Relaxed structures: NiCuAl3

In NiCuAl3, every Al atom was replaced by In or Sn. Each began in the structure of NiCuAl3, and the atoms and the lattice relaxed within its symmetry.

NiCuAl3 (P3m1), relaxed in BLYP (SIESTA):
{"group": "P3m1", "cell": {"a": 4.159, "c": 4.982}, "sites": [["Al", "1a", 0, 0, 0.6377], ["Al", "1b", "1/3", "2/3", 0.0337], ["Al", "1c", "2/3", "1/3", 0.3451], ["Cu", "1c", "2/3", "1/3", 0.8412], ["Ni", "1a", 0, 0, 0.1423]]}

NiCuSn3 (P3m1), unstable to distortion according to a learned potential, relaxed in BLYP (SIESTA):
{"group": "P3m1", "cell": {"a": 4.38, "c": 6.841}, "sites": [["Cu", "1c", "2/3", "1/3", 0.7876], ["Ni", "1a", 0, 0, 0.2359], ["Sn", "1a", 0, 0, 0.637], ["Sn", "1b", "1/3", "2/3", 0.0118], ["Sn", "1c", "2/3", "1/3", 0.3277]]}
